Relaxed structures: Zr3Pd4Ge2Si2

One point defect at a time was put into Zr3Pd4Ge2Si2: Pd-on-Ge antisite; Zr vacancy (6-fold site). The perfect cell has 33 atoms. Its lattice was held, and the atoms relaxed.

Zr3Pd4Ge2Si2 (C2/m), relaxed in r2SCAN+D3(BJ)-ATM:
{"group": "C2/m", "cell": {"a": 7.888, "b": 13.272, "c": 3.991, "beta": 120.4}, "sites": [["Ge", "4i", 0.1939, 0.5, 0.1942], ["Pd", "8j", 0.2025, 0.1783, 0.7025], ["Si", "4g", 0, 0.2135, 0], ["Zr", "2a", 0, 0, 0], ["Zr", "4h", 0, 0.3765, 0.5]]}

A neutral Pd-on-Ge antisite in Zr3Pd4Ge2Si2 (C2/m), 33-atom cell, relaxed in r2SCAN:
33
Lattice="2.0014 3.4125 6.6555 -2.0014 -3.4125 6.6555 8.0058 -6.825 0" pbc="T T T"
Zr 4.006 -3.409 1.642
Pd 5.989 -5.47 2.317
Pd 2.001 -1.416 2.389
Si 0.004 -0.053 2.84
Si 1.995 -3.432 3.8
Si 6.008 -3.427 3.807
Pd 8.007 -4.82 4.099
Pd 4.004 -4.801 4.263
Pd 0.025 -2.078 4.333
Pd 3.999 -2.04 4.292
Zr 6.046 -6.755 5.026
Zr 1.955 0.024 5.01
Zr 6.025 -10.189 6.655
Ge 4.025 -8.101 6.655
Ge 4 -5.457 6.655
Pd 8.029 -5.486 6.655
Zr 1.974 -3.399 6.655
Zr 6.004 -3.392 6.655
Ge -0.009 -1.261 6.655
Ge 3.988 -1.315 6.655
Ge 3.979 1.341 6.655
Zr 6.046 -6.755 8.285
Zr 1.955 0.024 8.301
Pd 4.004 -4.801 9.048
Pd 0.025 -2.078 8.978
Pd 3.999 -2.04 9.019
Pd 8.007 -4.82 9.212
Si 1.995 -3.432 9.511
Si 6.008 -3.427 9.504
Si 0.004 -0.053 10.471
Pd 2.001 -1.416 10.922
Pd 5.989 -5.47 10.994
Zr 4.006 -3.409 11.669

A neutral Pd-on-Ge antisite in Zr3Pd4Ge2Si2 (C2/m), 33-atom cell, relaxed in PBEsol:
33
Lattice="1.9881 3.3901 6.6123 -1.9881 -3.3901 6.6123 7.9525 -6.7802 0" pbc="T T T"
Zr 3.978 -3.384 1.616
Pd 5.952 -5.436 2.3
Pd 1.988 -1.405 2.372
Si 0.002 -0.054 2.823
Si 1.983 -3.413 3.77
Si 5.968 -3.406 3.771
Pd 7.951 -4.786 4.085
Pd 3.979 -4.769 4.235
Pd 0.021 -2.067 4.303
Pd 3.973 -2.032 4.268
Zr 6.009 -6.713 5.002
Zr 1.94 0.025 4.986
Zr 5.979 -10.113 6.612
Ge 3.999 -8.043 6.612
Pd 7.978 -5.467 6.612
Ge 3.98 -5.412 6.612
Zr 1.961 -3.372 6.612
Zr 5.972 -3.355 6.612
Ge -0.008 -1.26 6.612
Ge 3.959 -1.307 6.612
Ge 3.946 1.336 6.612
Zr 6.009 -6.713 8.223
Zr 1.94 0.025 8.239
Pd 0.021 -2.067 8.922
Pd 3.979 -4.769 8.989
Pd 3.973 -2.032 8.956
Pd 7.951 -4.786 9.139
Si 1.983 -3.413 9.455
Si 5.968 -3.406 9.454
Si 0.002 -0.054 10.401
Pd 5.952 -5.436 10.924
Pd 1.988 -1.405 10.852
Zr 3.978 -3.384 11.609

A neutral Zr vacancy (6-fold site) in Zr3Pd4Ge2Si2 (C2/m), 33-atom cell, relaxed in r2SCAN:
{"group": "C2/m", "cell": {"a": 7.912, "b": 13.311, "c": 10.52, "beta": 100.06}, "sites": [["Ge", "4i", 0.04, 0, 0.7368], ["Ge", "4i", 0.1343, 0.5, 0.9392], ["Ge", "4i", 0.2076, 0.5, 0.3997], ["Pd", "8j", 0.032, 0.1796, 0.2347], ["Pd", "8j", 0.1355, 0.322, 0.4335], ["Pd", "8j", 0.1966, 0.3203, 0.902], ["Si", "4g", 0, 0.2126, 0], ["Si", "8j", 0.167, 0.2873, 0.6671], ["Zr", "4h", 0, 0.1245, 0.5], ["Zr", "4i", 0.162, 0.5, 0.6666], ["Zr", "8j", 0.168, 0.3769, 0.1671]]}

A neutral Zr vacancy (6-fold site) in Zr3Pd4Ge2Si2 (C2/m), 33-atom cell, relaxed in PBEsol:
{"group": "C2/m", "cell": {"a": 7.86, "b": 13.225, "c": 10.451, "beta": 100.06}, "sites": [["Ge", "4i", 0.0402, 0, 0.7388], ["Ge", "4i", 0.1364, 0.5, 0.9401], ["Ge", "4i", 0.2075, 0.5, 0.3995], ["Pd", "8j", 0.0324, 0.1792, 0.235], ["Pd", "8j", 0.1353, 0.3222, 0.4336], ["Pd", "8j", 0.1965, 0.3201, 0.9017], ["Si", "4g", 0, 0.2112, 0], ["Si", "8j", 0.1668, 0.2866, 0.6669], ["Zr", "4h", 0, 0.1233, 0.5], ["Zr", "4i", 0.1617, 0.5, 0.6661], ["Zr", "8j", 0.1665, 0.3772, 0.1672]]}

A neutral Zr vacancy (6-fold site) in Zr3Pd4Ge2Si2 (C2/m), 33-atom cell, relaxed in r2SCAN+D3(BJ)-ATM:
{"group": "C2/m", "cell": {"a": 7.888, "b": 13.272, "c": 10.489, "beta": 100.04}, "sites": [["Ge", "4i", 0.04, 0, 0.7372], ["Ge", "4i", 0.1348, 0.5, 0.9393], ["Ge", "4i", 0.2078, 0.5, 0.3996], ["Pd", "8j", 0.032, 0.1795, 0.2347], ["Pd", "8j", 0.1355, 0.3222, 0.4334], ["Pd", "8j", 0.1968, 0.3203, 0.9021], ["Si", "4g", 0, 0.212, 0], ["Si", "8j", 0.167, 0.2875, 0.667], ["Zr", "4h", 0, 0.1245, 0.5], ["Zr", "4i", 0.1625, 0.5, 0.6669], ["Zr", "8j", 0.1678, 0.3769, 0.167]]}
